Relaxed structures: Ga4NP2As

Shear strain was applied to Ga4NP2As between [110] and [001]. The strain is the decrease of the right angle between them, in hundredths of a radian. Indices refer to the conventional cell of the ordered crystal (I-42m). Only the atoms relaxed in the strained cells.

Ga4NP2As (I-42m), relaxed in HSE06 (our DFT code):
{"group": "I-42m", "cell": {"a": 5.29, "c": 10.401}, "sites": [["As", "2a", 0, 0, 0], ["Ga", "8i", 0.2128, 0.2128, 0.3839], ["N", "2b", 0, 0, 0.5], ["P", "4d", 0, 0.5, 0.25]]}

Ga4NP2As (I-42m), relaxed in PBEsol (our DFT code):
{"group": "I-42m", "cell": {"a": 5.274, "c": 10.358}, "sites": [["As", "2a", 0, 0, 0], ["Ga", "8i", 0.2127, 0.2127, 0.3836], ["N", "2b", 0, 0, 0.5], ["P", "4d", 0, 0.5, 0.25]]}

Ga4NP2As (I-42m), relaxed in vdW-DF-cx (VASP):
{"group": "I-42m", "cell": {"a": 5.287, "c": 10.381}, "sites": [["As", "2a", 0, 0, 0], ["Ga", "8i", 0.2126, 0.2126, 0.3835], ["N", "2b", 0, 0, 0.5], ["P", "4d", 0, 0.5, 0.25]]}

Ga4NP2As (I-42m), relaxed in r2SCAN+rVV10 (our DFT code):
{"group": "I-42m", "cell": {"a": 5.267, "c": 10.36}, "sites": [["As", "2a", 0, 0, 0], ["Ga", "8i", 0.2131, 0.2131, 0.3837], ["N", "2b", 0, 0, 0.5], ["P", "4d", 0, 0.5, 0.25]]}

Ga4NP2As (I-42m), relaxed in MS0 (VASP):
{"group": "I-42m", "cell": {"a": 5.282, "c": 10.424}, "sites": [["As", "2a", 0, 0, 0], ["Ga", "8i", 0.2126, 0.2126, 0.3835], ["N", "2b", 0, 0, 0.5], ["P", "4d", 0, 0.5, 0.25]]}

Ga4NP2As (I-42m), relaxed in LDA (CP2K):
{"group": "I-42m", "cell": {"a": 5.241, "c": 10.304}, "sites": [["As", "2a", 0, 0, 0], ["Ga", "8i", 0.2131, 0.2131, 0.3833], ["N", "2b", 0, 0, 0.5], ["P", "4d", 0, 0.5, 0.25]]}

Ga4NP2As (I-42m), +1.8% shear strain between [110] and [001], relaxed in HSE06 (our DFT code):
{"group": "Cm", "cell": {"a": 7.481, "b": 7.481, "c": 6.351, "beta": 125.04}, "sites": [["As", "2a", 0.4995, 0.5, 0], ["Ga", "2a", 0.0977, 0.5, 0.7672], ["Ga", "2a", 0.1726, 0, 0.7682], ["Ga", "4b", 0.1165, 0.2872, 0.2322], ["N", "2a", 0.4998, 0, 0], ["P", "4b", 0.4988, 0.2506, 0.5]]}

Ga4NP2As (I-42m), +1.8% shear strain between [110] and [001], relaxed in PBEsol (our DFT code):
{"group": "Cm", "cell": {"a": 7.459, "b": 7.459, "c": 6.327, "beta": 125.08}, "sites": [["As", "2a", 0.4995, 0.5, 0], ["Ga", "2a", 0.0974, 0.5, 0.7666], ["Ga", "2a", 0.1726, 0, 0.7677], ["Ga", "4b", 0.1167, 0.2873, 0.2328], ["N", "2a", 0.4997, 0, 0], ["P", "4b", 0.4987, 0.2507, 0.5001]]}

Ga4NP2As (I-42m), +1.8% shear strain between [110] and [001], relaxed in r2SCAN (our DFT code):
{"group": "Cm", "cell": {"a": 7.469, "b": 7.468, "c": 6.344, "beta": 125.02}, "sites": [["As", "2a", 0.4995, 0.5, 0], ["Ga", "2a", 0.0979, 0.5, 0.7667], ["Ga", "2a", 0.1718, 0, 0.7677], ["Ga", "4b", 0.1167, 0.2867, 0.2327], ["N", "2a", 0.4997, 0, 0], ["P", "4b", 0.4988, 0.2506, 0.5]]}

Ga4NP2As (I-42m), +1.8% shear strain between [110] and [001], relaxed in r2SCAN+rVV10 (our DFT code):
{"group": "Cm", "cell": {"a": 7.448, "b": 7.448, "c": 6.326, "beta": 125.03}, "sites": [["As", "2a", 0.4995, 0.5, 0], ["Ga", "2a", 0.0979, 0.5, 0.7668], ["Ga", "2a", 0.1721, 0, 0.7678], ["Ga", "4b", 0.1167, 0.2869, 0.2326], ["N", "2a", 0.4997, 0, 0], ["P", "4b", 0.4987, 0.2506, 0.5]]}

Ga4NP2As (I-42m), +1.8% shear strain between [110] and [001], relaxed in LDA (CP2K):
{"group": "Cm", "cell": {"a": 7.413, "b": 7.413, "c": 6.292, "beta": 125.05}, "sites": [["As", "2a", 0.4995, 0.5, 0], ["Ga", "2a", 0.0975, 0.5, 0.7662], ["Ga", "2a", 0.1719, 0, 0.7671], ["Ga", "4b", 0.117, 0.2869, 0.2333], ["N", "2a", 0.4997, 0, 0], ["P", "4b", 0.4987, 0.2507, 0.5001]]}

Ga4NP2As (I-42m), +3.6% shear strain between [110] and [001], relaxed in HSE06 (our DFT code):
{"group": "Cm", "cell": {"a": 7.482, "b": 7.481, "c": 6.297, "beta": 124.36}, "sites": [["As", "2a", 0.499, 0.5, 0.0001], ["Ga", "2a", 0.0987, 0.5, 0.7665], ["Ga", "2a", 0.1741, 0, 0.7686], ["Ga", "4b", 0.1167, 0.2872, 0.2321], ["N", "2a", 0.4995, 0, 0.0001], ["P", "4b", 0.4976, 0.2512, 0.5002]]}

Ga4NP2As (I-42m), +3.6% shear strain between [110] and [001], relaxed in PBEsol (our DFT code):
{"group": "Cm", "cell": {"a": 7.46, "b": 7.459, "c": 6.273, "beta": 124.39}, "sites": [["As", "2a", 0.499, 0.5, 0], ["Ga", "2a", 0.0985, 0.5, 0.7659], ["Ga", "2a", 0.1742, 0, 0.7682], ["Ga", "4b", 0.117, 0.2873, 0.2327], ["N", "2a", 0.4995, 0, 0.0001], ["P", "4b", 0.4974, 0.2514, 0.5002]]}

Ga4NP2As (I-42m), +3.6% shear strain between [110] and [001], relaxed in r2SCAN (our DFT code):
{"group": "Cm", "cell": {"a": 7.469, "b": 7.468, "c": 6.29, "beta": 124.34}, "sites": [["As", "2a", 0.499, 0.5, 0.0001], ["Ga", "2a", 0.0989, 0.5, 0.7661], ["Ga", "2a", 0.1733, 0, 0.7681], ["Ga", "4b", 0.117, 0.2867, 0.2326], ["N", "2a", 0.4995, 0, 0.0001], ["P", "4b", 0.4977, 0.2511, 0.5002]]}

Ga4NP2As (I-42m), +3.6% shear strain between [110] and [001], relaxed in r2SCAN+rVV10 (our DFT code):
{"group": "Cm", "cell": {"a": 7.449, "b": 7.448, "c": 6.271, "beta": 124.35}, "sites": [["As", "2a", 0.499, 0.5, 0.0001], ["Ga", "2a", 0.0989, 0.5, 0.7662], ["Ga", "2a", 0.1736, 0, 0.7681], ["Ga", "4b", 0.117, 0.2869, 0.2326], ["N", "2a", 0.4995, 0, 0.0001], ["P", "4b", 0.4975, 0.2512, 0.5002]]}

Ga4NP2As (I-42m), +3.6% shear strain between [110] and [001], relaxed in LDA (CP2K):
{"group": "Cm", "cell": {"a": 7.414, "b": 7.413, "c": 6.238, "beta": 124.37}, "sites": [["As", "2a", 0.499, 0.5, 0], ["Ga", "2a", 0.0985, 0.5, 0.7655], ["Ga", "2a", 0.1735, 0, 0.7676], ["Ga", "4b", 0.1173, 0.2869, 0.2332], ["N", "2a", 0.4994, 0, 0.0001], ["P", "4b", 0.4975, 0.2514, 0.5002]]}

Ga4NP2As (I-42m), +5.4% shear strain between [110] and [001], relaxed in HSE06 (our DFT code):
{"group": "Cm", "cell": {"a": 7.483, "b": 7.481, "c": 6.242, "beta": 123.67}, "sites": [["As", "2a", 0.4985, 0.5, 0.0001], ["Ga", "2a", 0.0996, 0.5, 0.7658], ["Ga", "2a", 0.1756, 0, 0.7689], ["Ga", "4b", 0.117, 0.2872, 0.232], ["N", "2a", 0.4993, 0, 0.0002], ["P", "4b", 0.4965, 0.2519, 0.5005]]}

Ga4NP2As (I-42m), +5.4% shear strain between [110] and [001], relaxed in PBEsol (our DFT code):
{"group": "Cm", "cell": {"a": 7.461, "b": 7.459, "c": 6.219, "beta": 123.71}, "sites": [["As", "2a", 0.4985, 0.5, 0.0001], ["Ga", "2a", 0.0995, 0.5, 0.7652], ["Ga", "2a", 0.1758, 0, 0.7686], ["Ga", "4b", 0.1173, 0.2873, 0.2325], ["N", "2a", 0.4993, 0, 0.0002], ["P", "4b", 0.4962, 0.2521, 0.5005]]}

Ga4NP2As (I-42m), +5.4% shear strain between [110] and [001], relaxed in r2SCAN (our DFT code):
{"group": "Cm", "cell": {"a": 7.471, "b": 7.468, "c": 6.235, "beta": 123.65}, "sites": [["As", "2a", 0.4985, 0.5, 0.0002], ["Ga", "2a", 0.0998, 0.5, 0.7655], ["Ga", "2a", 0.1747, 0, 0.7683], ["Ga", "4b", 0.1173, 0.2867, 0.2325], ["N", "2a", 0.4993, 0, 0.0003], ["P", "4b", 0.4966, 0.2517, 0.5004]]}

Ga4NP2As (I-42m), +5.4% shear strain between [110] and [001], relaxed in vdW-DF-cx (VASP):
{"group": "Cm", "cell": {"a": 7.48, "b": 7.477, "c": 6.233, "beta": 123.71}, "sites": [["As", "2a", 0.4985, 0.5, 0.0001], ["Ga", "2a", 0.0993, 0.5, 0.765], ["Ga", "2a", 0.1758, 0, 0.7683], ["Ga", "4b", 0.1173, 0.2874, 0.2327], ["N", "2a", 0.4993, 0, 0.0002], ["P", "4b", 0.4962, 0.252, 0.5005]]}

Ga4NP2As (I-42m), +5.4% shear strain between [110] and [001], relaxed in r2SCAN+rVV10 (our DFT code):
{"group": "Cm", "cell": {"a": 7.451, "b": 7.448, "c": 6.217, "beta": 123.66}, "sites": [["As", "2a", 0.4985, 0.5, 0.0001], ["Ga", "2a", 0.0999, 0.5, 0.7655], ["Ga", "2a", 0.1751, 0, 0.7684], ["Ga", "4b", 0.1173, 0.2868, 0.2324], ["N", "2a", 0.4992, 0, 0.0002], ["P", "4b", 0.4964, 0.2518, 0.5004]]}

Ga4NP2As (I-42m), +5.4% shear strain between [110] and [001], relaxed in MS0 (VASP):
{"group": "Cm", "cell": {"a": 7.472, "b": 7.47, "c": 6.248, "beta": 123.57}, "sites": [["As", "2a", 0.0002, 0, 0.0006], ["Ga", "2a", 0.1013, 0.5, 0.7669], ["Ga", "2a", 0.1755, 0, 0.7664], ["Ga", "4b", 0.1152, 0.2876, 0.2321], ["N", "2a", 0.0001, 0.5, 0.0003], ["P", "4b", 0.4963, 0.2514, 0.5008]]}

Ga4NP2As (I-42m), +5.4% shear strain between [110] and [001], relaxed in LDA (CP2K):
{"group": "Cm", "cell": {"a": 7.415, "b": 7.413, "c": 6.184, "beta": 123.68}, "sites": [["As", "2a", 0.4984, 0.5, 0], ["Ga", "2a", 0.0994, 0.5, 0.7647], ["Ga", "2a", 0.1751, 0, 0.768], ["Ga", "4b", 0.1176, 0.2869, 0.233], ["N", "2a", 0.4992, 0, 0.0003], ["P", "4b", 0.4963, 0.2521, 0.5005]]}
